Relaxed structures: AuIn2

In AuIn2, a fraction x of the Au atoms was replaced by Ag. Every composition used one cell of 12 atoms with 4 of these sites, and the atoms and the lattice relaxed.

AgAu3In8 (Pm-3m), relaxed in PBEsol (VASP):
{"group": "Pm-3m", "cell": {"a": 6.546}, "sites": [["Ag", "1a", 0, 0, 0], ["Au", "3c", 0, 0.5, 0.5], ["In", "8g", 0.2498, 0.2498, 0.2498]]}

AgAu3In8 (Pm-3m), relaxed in LDA (GPAW):
{"group": "Pm-3m", "cell": {"a": 6.46}, "sites": [["Ag", "1a", 0, 0, 0], ["Au", "3c", 0, 0.5, 0.5], ["In", "8g", 0.2492, 0.2492, 0.2492]]}

AgAuIn4 (P4/mmm), relaxed in LDA (GPAW):
{"group": "P4/mmm", "cell": {"a": 4.546, "c": 6.518}, "sites": [["Ag", "1a", 0, 0, 0], ["Au", "1d", 0.5, 0.5, 0.5], ["In", "4i", 0, 0.5, 0.2489]]}

Ag3AuIn8 (Pm-3m), relaxed in LDA (GPAW):
{"group": "Pm-3m", "cell": {"a": 6.459}, "sites": [["Ag", "3d", 0, 0, 0.5], ["Au", "1b", 0.5, 0.5, 0.5], ["In", "8g", 0.2494, 0.2494, 0.2494]]}

AgIn2 (Fm-3m), relaxed in LDA (GPAW):
{"group": "Fm-3m", "cell": {"a": 6.456}, "sites": [["Ag", "4a", 0, 0, 0], ["In", "8c", 0.25, 0.25, 0.25]]}
